Computed properties of La4HfZrO10 (Amm2)

The starting structure is that of La2HfO5 (Cmcm), with 1/2 of the Hf replaced by Zr in one ordered arrangement.

VASP relaxed the cell in r2SCAN, with PBE PAW potentials (O, Zr_sv, La, Hf_pv), a 520 eV cutoff, Gaussian smearing of 0.1 eV. That geometry also served for the hybrid HSE06 (VASP). A copy was also relaxed with PBEsol (VASP).

Computing times, on virtual CPUs of a shared Intel Xeon server
Method | k-points | One run
r2SCAN (VASP) | 3×9×9 | 9.8 min on 16 CPUs
PBEsol (VASP) | 3×9×9 | 4.6 min on 16 CPUs
rMS-RPBEl (VASP) | 3×9×9 | 10 min on 8 CPUs
rSCAN (VASP) | 3×9×9 | 10 min on 8 CPUs
HSE06 (VASP) | 2×5×5 | 1.9 h on 16 CPUs
One run is the wall time to compute the 16-atom cell from scratch, at fixed geometry with those k-points, plus any analysis of its bands, orbitals and charges, which differs between methods.

Optical values are for the mean permittivity over polarisations, from direct transitions, broadened by 0.1 eV or more, and lack excitons, local fields and phonons. They have a k-mesh of their own (4×12×12), which can leave them a few per cent off. For HSE06 they come from the transitions of r2SCAN, all moved by the difference between the direct gaps, which can jump by a few tenths of an eV where that gap changes its k-point or its bands. The onset of absorption is not the band gap. In tests on known crystals, it was typically 23% too low in PBEsol and 8% too low in r2SCAN, but 9% too high with the hybrid HSE06. In tests on transparent crystals, the index at 589 nm was typically 11% too high in PBEsol and 6% too high in r2SCAN, and 3 or 4% off with the hybrid HSE06.

Property | r2SCAN | HSE06 | PBEsol
Band gap (eV) | 4.02 | 5.10 | 3.61
Formation energy (eV/atom) | −3.763 | n/a | −3.528
Volume per atom (Å³) | 17.57 | n/a | 17.26
Onset of strong absorption (10 per μm), in eV | 5.24 | 6.23 | 4.77
Reflectance at 589 nm (%) | 11.3 | 10.0 | 13.2
Refractive index at 589 nm | 2.02 | 1.92 | 2.14

In r2SCAN the gap is nearly direct; the valence edge is mainly O p.

At 0 K, the machine-learned potential MACE-MPA-0 finds no imaginary vibration in a supercell of 64 atoms.

data_La4HfZrO10
_symmetry_space_group_name_H-M 'Amm2'
_symmetry_Int_Tables_number 38
_cell_length_a 11.154
_cell_length_b 4.197
_cell_length_c 12.013
_cell_angle_alpha 90
_cell_angle_beta 90
_cell_angle_gamma 90
loop_
_atom_site_label
_atom_site_fract_x
_atom_site_fract_y
_atom_site_fract_z
O1 0.3696 0 0.0499
O2 0.3434 0 0.2805
O3 0 0 0.2845
O4 0.5 0 0.7197
O5 0.1288 0 0.9492
O6 0.1517 0 0.7188
Zr1 0.5 0 0.1688
La1 0.1768 0 0.1386
La2 0.3205 0 0.8611
Hf1 0 0 0.8308

La has 6 O at 2.33 to 2.64 Å; Hf has 6 O at 2.02 to 2.17 Å; Zr has 6 O at 2.04 to 2.20 Å.